Relaxed structures: Ag3CuCl4

In Ag3CuCl4, one Cu atom in 4 was replaced by Mn or Pb. All runs used one cell of 32 atoms, in which the atoms and the lattice relaxed.

Ag3CuCl4 (I-42m), relaxed in PBEsol (VASP):
{"group": "I-42m", "cell": {"a": 5.737, "c": 11.407}, "sites": [["Ag", "2a", 0, 0, 0], ["Ag", "4d", 0, 0.5, 0.25], ["Cl", "8i", 0.2303, 0.2303, 0.3843], ["Cu", "2b", 0, 0, 0.5]]}

Ag3CuCl4 (I-42m), relaxed in N12 (VASP):
{"group": "I-42m", "cell": {"a": 5.827, "c": 11.575}, "sites": [["Ag", "2a", 0, 0, 0], ["Ag", "4d", 0, 0.5, 0.25], ["Cl", "8i", 0.2302, 0.2302, 0.3844], ["Cu", "2b", 0, 0, 0.5]]}

Ag3CuCl4 (I-42m), relaxed in r2SCAN (VASP):
{"group": "I-42m", "cell": {"a": 5.843, "c": 11.532}, "sites": [["Ag", "2a", 0, 0, 0], ["Ag", "4d", 0, 0.5, 0.25], ["Cl", "8i", 0.2294, 0.2294, 0.3848], ["Cu", "2b", 0, 0, 0.5]]}

Ag3CuCl4 (I-42m), relaxed in LDA (SIESTA):
{"group": "I-42m", "cell": {"a": 5.695, "c": 11.214}, "sites": [["Ag", "2a", 0, 0, 0], ["Ag", "4d", 0, 0.5, 0.25], ["Cl", "8i", 0.2308, 0.2308, 0.3842], ["Cu", "2b", 0, 0, 0.5]]}

Mn substituting for Cu in Ag3CuCl4 (I-42m), 1 in 4, spin-polarized, relaxed in PBEsol (VASP):
{"group": "I-4m2", "cell": {"a": 8.186, "c": 22.777}, "sites": [["Ag", "4e", 0, 0, 0.2612], ["Ag", "4f", 0, 0.5, 0.5001], ["Ag", "16j", 0.2351, 0.2573, 0.372], ["Cl", "8i", 0, 0.2314, 0.4438], ["Cl", "8i", 0, 0.2321, 0.9389], ["Cl", "8i", 0, 0.2622, 0.1962], ["Cl", "8i", 0, 0.2777, 0.6893], ["Cu", "2b", 0, 0, 0.5], ["Cu", "2c", 0, 0.5, 0.25], ["Cu", "2d", 0, 0.5, 0.75], ["Mn", "2a", 0, 0, 0]]}

Mn substituting for Cu in Ag3CuCl4 (I-42m), 1 in 4, spin-polarized, relaxed in N12 (VASP):
{"group": "I-4m2", "cell": {"a": 8.3, "c": 23.218}, "sites": [["Ag", "4e", 0, 0, 0.252], ["Ag", "4f", 0, 0.5, 0.0029], ["Ag", "16j", 0.24, 0.2505, 0.3723], ["Cl", "8i", 0, 0.2298, 0.443], ["Cl", "8i", 0, 0.23, 0.9411], ["Cl", "8i", 0, 0.2687, 0.1931], ["Cl", "8i", 0, 0.272, 0.6919], ["Cu", "2b", 0, 0, 0.5], ["Cu", "2c", 0, 0.5, 0.25], ["Cu", "2d", 0, 0.5, 0.75], ["Mn", "2a", 0, 0, 0]]}

Pb substituting for Cu in Ag3CuCl4 (I-42m), 1 in 4, relaxed in PBEsol (VASP) (doubtful):
{"group": "I-4m2", "cell": {"a": 7.682, "c": 25.371}, "sites": [["Ag", "4e", 0, 0, 0.2226], ["Ag", "4f", 0, 0.5, 0.5205], ["Ag", "16j", 0.1867, 0.2014, 0.3706], ["Cl", "8i", 0, 0.2461, 0.916], ["Cl", "8i", 0, 0.2465, 0.7049], ["Cl", "8i", 0, 0.2521, 0.4522], ["Cl", "8i", 0, 0.2912, 0.184], ["Cu", "2b", 0, 0, 0.5], ["Cu", "2c", 0, 0.5, 0.25], ["Cu", "2d", 0, 0.5, 0.75], ["Pb", "2a", 0, 0, 0]]}

Pb substituting for Cu in Ag3CuCl4 (I-42m), 1 in 4, relaxed in N12 (VASP) (doubtful: it relaxed to a cell whose proportions differ from the given one's by over 8%):
{"group": "I-4m2", "cell": {"a": 8.114, "c": 24.635}, "sites": [["Ag", "4e", 0, 0, 0.2439], ["Ag", "4f", 0, 0.5, 0.5139], ["Ag", "16j", 0.1952, 0.2393, 0.3679], ["Cl", "8i", 0, 0.2424, 0.4498], ["Cl", "8i", 0, 0.2499, 0.9219], ["Cl", "8i", 0, 0.2654, 0.696], ["Cl", "8i", 0, 0.2747, 0.1917], ["Cu", "2b", 0, 0, 0.5], ["Cu", "2c", 0, 0.5, 0.25], ["Cu", "2d", 0, 0.5, 0.75], ["Pb", "2a", 0, 0, 0]]}

Pb substituting for Cu in Ag3CuCl4 (I-42m), 1 in 4, relaxed in r2SCAN (VASP):
{"group": "I-4m2", "cell": {"a": 7.834, "c": 25.556}, "sites": [["Ag", "4e", 0, 0, 0.2232], ["Ag", "4f", 0, 0.5, 0.5222], ["Ag", "16j", 0.1859, 0.2049, 0.3705], ["Cl", "8i", 0, 0.242, 0.9157], ["Cl", "8i", 0, 0.2489, 0.7043], ["Cl", "8i", 0, 0.2528, 0.453], ["Cl", "8i", 0, 0.2908, 0.1845], ["Cu", "2b", 0, 0, 0.5], ["Cu", "2c", 0, 0.5, 0.25], ["Cu", "2d", 0, 0.5, 0.75], ["Pb", "2a", 0, 0, 0]]}
